Relaxed structures: Y2Zn6Ge3

One point defect at a time was put into Y2Zn6Ge3: Ge vacancy; Ge interstitial. The perfect cell has 33 atoms. Its lattice was held, and the atoms relaxed.

Y2Zn6Ge3 (P31m), relaxed in r2SCAN:
{"group": "P31m", "cell": {"a": 7.526, "c": 3.99}, "sites": [["Ge", "3c", 0, 0.6131, 0.4999], ["Y", "2b", "1/3", "2/3", 0.0003], ["Zn", "3c", 0, 0.2857, 0.5001], ["Zn", "3c", 0, 0.8099, 0.9998]]}

Y2Zn6Ge3 (P31m), relaxed in PBEsol:
{"group": "P31m", "cell": {"a": 7.469, "c": 3.958}, "sites": [["Ge", "3c", 0, 0.6103, 0.4999], ["Y", "2b", "1/3", "2/3", 0.0002], ["Zn", "3c", 0, 0.2826, 0.5001], ["Zn", "3c", 0, 0.809, 0.9998]]}

A neutral Ge vacancy in Y2Zn6Ge3 (P31m), 33-atom cell, relaxed in r2SCAN:
32
Lattice="3.7632 -6.518 -3.9904 -7.5264 0 -3.9904 3.7632 6.518 -3.9904" pbc="T T T"
Zn -1.216 2.107 -10.217
Zn -1.108 -1.792 -10.025
Zn 2.106 0.063 -10.025
Zn -3.08 -5.233 -8.053
Zn 6.072 0.051 -8.053
Zn -3.066 5.31 -8.125
Y -0.012 -4.268 -8.03
Y 3.702 -2.124 -8.03
Zn 0.693 -1.2 -8.004
Zn -1.459 0.067 -8.035
Zn 0.671 1.297 -8.035
Zn 2.658 -4.605 -6.211
Ge -2.396 -3.953 -6.054
Zn -1.086 -1.86 -6.053
Zn 2.154 0.011 -6.053
Ge 4.622 0.099 -6.054
Ge -2.341 4.055 -6.07
Zn -5.337 0.032 -6
Ge -2.858 0.044 -5.977
Ge 1.391 2.497 -5.977
Zn 2.641 4.638 -6
Ge 1.394 -2.414 -5.883
Zn -1.072 1.856 -5.943
Y -0.073 -4.306 -4.061
Y 3.765 -2.089 -4.061
Y -3.8 -2.113 -4.048
Zn -1.286 -0.223 -3.992
Zn 0.836 1.002 -3.992
Y 3.729 2.234 -4.048
Zn 1.316 -2.279 -2.284
Ge -2.927 0.043 -2.067
Ge 1.427 2.556 -2.067

A neutral Ge vacancy in Y2Zn6Ge3 (P31m), 33-atom cell, relaxed in PBEsol:
32
Lattice="3.7344 -6.4681 -3.9577 -7.4688 0 -3.9577 3.7344 6.4681 -3.9577" pbc="T T T"
Zn -1.204 2.086 -10.102
Zn -1.085 -1.764 -9.953
Zn 2.07 0.057 -9.953
Zn -3.034 5.255 -8.069
Zn -3.058 -5.186 -7.995
Y -0.012 -4.232 -7.96
Y 3.671 -2.106 -7.96
Zn -1.453 0.076 -7.969
Zn 6.02 0.055 -7.995
Zn 0.661 1.297 -7.969
Zn 0.692 -1.198 -7.93
Zn 2.637 -4.567 -6.159
Ge -2.367 -3.915 -6.008
Zn -1.075 -1.833 -6.013
Zn 2.125 0.015 -6.013
Ge 4.574 0.092 -6.008
Ge -2.313 4.006 -6.017
Zn -5.306 0.039 -5.932
Ge -2.853 0.043 -5.926
Ge 1.39 2.492 -5.926
Zn 2.619 4.615 -5.932
Ge 1.38 -2.39 -5.784
Zn -1.054 1.826 -5.849
Y -0.085 -4.296 -4.031
Y -3.776 -2.106 -4.021
Y 3.763 -2.074 -4.031
Zn -1.272 -0.238 -3.961
Zn 0.842 0.983 -3.961
Y 3.712 2.218 -4.021
Zn 1.301 -2.253 -2.334
Ge -2.921 0.038 -2.063
Ge 1.428 2.549 -2.063

A neutral Ge interstitial in Y2Zn6Ge3 (P31m), 33-atom cell, relaxed in r2SCAN:
34
Lattice="3.7632 -6.518 -3.9904 -7.5264 0 -3.9904 3.7632 6.518 -3.9904" pbc="T T T"
Zn -1.106 -1.916 -10.014
Zn 2.15 -0.043 -9.963
Zn -1.112 1.84 -9.963
Zn -3.08 -5.335 -8.019
Y -0.082 -4.36 -7.999
Y -3.735 -2.251 -7.999
Zn 0.736 -1.233 -8.007
Zn -1.436 0.021 -8.007
Zn 6.08 0.036 -7.959
Zn 0.7 1.212 -7.986
Y 3.747 2.087 -7.991
Y -0.066 4.288 -7.991
Zn -3.008 5.284 -7.959
Zn -1.157 -2.004 -6.443
Zn 2.169 -0.035 -6.077
Zn -1.115 1.861 -6.077
Ge -2.365 -4.097 -6.026
Ge 1.421 -2.559 -6.014
Ge 4.613 -0.065 -5.992
Ge -2.927 -0.049 -6.014
Ge 1.42 2.46 -5.977
Ge -2.363 3.963 -5.992
Zn 2.653 -4.659 -5.921
Zn -5.361 -0.032 -5.921
Zn 2.604 4.51 -5.386
Zn 1.128 -1.114 -3.995
Zn -1.529 0.419 -3.995
Zn 0.72 1.247 -3.971
Y 3.721 2.08 -4
Y -0.059 4.262 -4
Ge -1.1 -1.905 -3.902
Ge 1.427 -2.579 -1.968
Ge -2.947 -0.054 -1.968
Ge 1.438 2.491 -1.998

A neutral Ge interstitial in Y2Zn6Ge3 (P31m), 33-atom cell, relaxed in PBEsol:
34
Lattice="3.7344 -6.4681 -3.9577 -7.4688 0 -3.9577 3.7344 6.4681 -3.9577" pbc="T T T"
Zn -1.082 -1.875 -9.936
Zn 2.14 -0.038 -9.883
Zn -1.102 1.834 -9.883
Zn 0.741 -1.225 -7.956
Zn -1.432 0.029 -7.956
Zn -3.04 -5.265 -7.945
Zn 6.04 0.074 -7.869
Zn 0.696 1.205 -7.929
Y 3.732 2.015 -7.939
Y -0.121 4.239 -7.939
Zn -2.956 5.268 -7.869
Zn -1.129 -1.956 -6.404
Ge -2.325 -4.027 -5.961
Ge 1.402 -2.557 -5.96
Ge -2.915 -0.065 -5.96
Zn 2.12 -0.025 -6.033
Zn -1.082 1.823 -6.033
Ge 1.436 2.488 -5.96
Zn 2.647 -4.639 -5.882
Ge 4.545 -0.07 -5.94
Zn -5.341 -0.027 -5.882
Ge -2.333 3.902 -5.94
Zn 2.598 4.499 -5.247
Y 3.741 -2.228 -3.973
Zn 1.059 -1.094 -3.98
Zn -1.477 0.371 -3.98
Zn 0.732 1.269 -3.957
Y -3.8 2.126 -3.973
Y 3.698 2.059 -3.963
Y -0.066 4.232 -3.963
Ge -1.142 -1.978 -3.824
Ge 1.372 -2.559 -1.972
Ge -2.902 -0.091 -1.972
Ge 1.44 2.494 -1.981
